Relaxed structures: Rh2AgSn4

Films of Rh2AgSn4 with (10-11) faces were cut to different thicknesses. Each has the bulk's composition, and bare surfaces. Indices refer to the conventional cell of the ordered crystal (R-3m). The in-plane lattice was held at the bulk's, and all atoms relaxed.

Rh2AgSn4 (R-3m), relaxed in PBEsol:
{"group": "R-3m", "cell": {"a": 4.241, "c": 27.983}, "sites": [["Ag", "3a", 0, 0, 0], ["Rh", "6c", 0, 0, 0.0984], ["Sn", "6c", 0, 0, 0.1986], ["Sn", "6c", 0, 0, 0.3888]]}

Rh2AgSn4 (R-3m), relaxed in r2SCAN+D3(BJ):
{"group": "R-3m", "cell": {"a": 4.248, "c": 28.004}, "sites": [["Ag", "3a", 0, 0, 0], ["Rh", "6c", 0, 0, 0.0988], ["Sn", "6c", 0, 0, 0.1984], ["Sn", "6c", 0, 0, 0.3897]]}

The (10-11) surface of Rh2AgSn4 (R-3m), 3.6 Å film, relaxed in r2SCAN:
7
Lattice="9.6981 -0.0041 0 -0.9397 4.1686 0 0 0 15.8323" pbc="T T F"
Sn 3.516 0.792 6.971
Sn 6.718 3.705 7.113
Rh 5.954 1.342 7.655
Ag 8.759 1.974 7.916
Rh 1.867 2.611 8.177
Sn 1.102 0.248 8.719
Sn 4.305 3.161 8.861

The (10-11) surface of Rh2AgSn4 (R-3m), 3.6 Å film, relaxed in PBEsol:
7
Lattice="9.6438 -0.0001 0 -0.9327 4.1376 0 0 0 15.8323" pbc="T T F"
Sn 3.52 0.794 6.936
Sn 6.698 3.684 7.167
Rh 5.919 1.334 7.734
Ag 8.711 1.964 7.916
Rh 1.86 2.593 8.099
Sn 1.081 0.244 8.665
Sn 4.258 3.134 8.896

The (10-11) surface of Rh2AgSn4 (R-3m), 3.6 Å film, relaxed in r2SCAN+D3(BJ):
7
Lattice="9.6514 -0.0019 0 -0.9342 4.1444 0 0 0 15.8323" pbc="T T F"
Sn 3.475 0.783 6.967
Sn 6.696 3.687 7.049
Rh 5.92 1.334 7.638
Ag 8.718 1.965 7.916
Rh 1.864 2.598 8.195
Sn 1.088 0.245 8.783
Sn 4.309 3.149 8.865

The (10-11) surface of Rh2AgSn4 (R-3m), 7.3 Å film, relaxed in r2SCAN:
14
Lattice="9.6981 -0.0041 0 -0.9397 4.1686 0 0 0 19.4743" pbc="T T F"
Sn 6.958 3.759 6.91
Sn 3.708 0.836 6.962
Rh 6.227 1.404 7.749
Rh 1.989 2.638 8.127
Ag 8.875 2 8.216
Sn 4.516 3.208 8.716
Sn 1.188 0.268 9.09
Sn 6.633 1.495 10.385
Sn 2.366 2.723 10.758
Rh 4.893 3.293 11.347
Ag 7.705 3.927 11.258
Rh 1.595 0.359 11.725
Sn 4.114 0.927 12.512
Sn -0.077 2.173 12.564

The (10-11) surface of Rh2AgSn4 (R-3m), 7.3 Å film, relaxed in PBEsol:
14
Lattice="9.6438 -0.0001 0 -0.9327 4.1376 0 0 0 19.4743" pbc="T T F"
Sn 3.665 0.826 6.966
Sn 7.009 3.754 7.021
Rh 6.184 1.394 7.744
Rh 1.965 2.617 8.136
Ag 8.807 1.985 8.341
Sn 4.484 3.185 8.713
Sn 1.18 0.266 9.094
Sn 6.598 1.487 10.381
Sn 2.362 2.706 10.762
Ag 7.683 3.906 11.133
Rh 4.881 3.274 11.339
Rh 1.594 0.359 11.73
Sn 4.113 0.927 12.508
Sn -0.163 2.137 12.453

The (10-11) surface of Rh2AgSn4 (R-3m), 7.3 Å film, relaxed in r2SCAN+D3(BJ):
14
Lattice="9.6514 -0.0019 0 -0.9342 4.1444 0 0 0 19.4743" pbc="T T F"
Sn 6.935 3.741 6.887
Sn 3.671 0.827 6.953
Rh 6.189 1.395 7.731
Rh 1.968 2.621 8.132
Ag 8.823 1.989 8.23
Sn 4.491 3.19 8.712
Sn 1.173 0.264 9.111
Sn 6.611 1.49 10.363
Sn 2.359 2.709 10.762
Ag 7.679 3.908 11.245
Rh 4.882 3.278 11.342
Rh 1.595 0.36 11.743
Sn 4.114 0.927 12.521
Sn -0.085 2.158 12.587

The (10-11) surface of Rh2AgSn4 (R-3m), 10.9 Å film, relaxed in r2SCAN:
21
Lattice="9.6981 -0.0041 0 -0.9397 4.1686 0 0 0 23.1163" pbc="T T F"
Sn 7.004 3.769 6.835
Sn 3.674 0.828 6.982
Rh 6.242 1.407 7.649
Ag 8.926 2.012 8.084
Rh 1.978 2.636 8.17
Sn 4.563 3.219 8.669
Sn 1.181 0.266 9.142
Sn 6.855 1.545 10.26
Sn 2.466 2.746 10.766
Rh 5.102 3.34 11.322
Ag 7.821 3.953 11.558
Rh 1.781 0.401 11.794
Sn 4.417 0.996 12.35
Sn 0.027 2.196 12.856
Sn 5.702 3.476 13.974
Sn 2.32 0.523 14.447
Rh 4.904 1.106 14.946
Ag 7.655 1.726 15.033
Rh 0.64 2.335 15.468
Sn 3.209 2.914 16.134
Sn 8.637 4.137 16.281

The (10-11) surface of Rh2AgSn4 (R-3m), 10.9 Å film, relaxed in PBEsol:
21
Lattice="9.6438 -0.0001 0 -0.9327 4.1376 0 0 0 23.1163" pbc="T T F"
Sn 6.956 3.742 6.871
Sn 3.569 0.805 7.052
Rh 6.153 1.387 7.646
Ag 8.835 1.992 8.069
Rh 1.904 2.603 8.234
Sn 4.501 3.189 8.689
Sn 1.056 0.238 9.195
Sn 6.862 1.547 10.239
Sn 2.443 2.725 10.797
Rh 5.091 3.322 11.307
Ag 7.778 3.927 11.558
Rh 1.755 0.396 11.809
Sn 4.403 0.993 12.32
Sn -0.016 2.17 12.878
Sn 5.79 3.479 13.921
Sn 2.344 0.528 14.427
Rh 4.942 1.114 14.882
Ag 7.655 1.725 15.047
Rh 0.693 2.33 15.47
Sn 3.277 2.913 16.064
Sn 8.601 4.113 16.245

The (10-11) surface of Rh2AgSn4 (R-3m), 10.9 Å film, relaxed in r2SCAN+D3(BJ):
21
Lattice="9.6514 -0.0019 0 -0.9342 4.1444 0 0 0 23.1163" pbc="T T F"
Sn 6.957 3.746 6.802
Sn 3.613 0.814 6.988
Rh 6.183 1.394 7.633
Ag 8.855 1.996 8.092
Rh 1.935 2.614 8.189
Sn 4.523 3.197 8.668
Sn 1.125 0.254 9.183
Sn 6.832 1.54 10.237
Sn 2.45 2.73 10.771
Rh 5.078 3.322 11.306
Ag 7.784 3.932 11.558
Rh 1.773 0.4 11.811
Sn 4.4 0.992 12.346
Sn 0.019 2.182 12.879
Sn 5.725 3.468 13.934
Sn 2.328 0.525 14.448
Rh 4.915 1.108 14.927
Ag 7.647 1.724 15.024
Rh 0.668 2.328 15.483
Sn 3.237 2.907 16.128
Sn 8.61 4.118 16.314
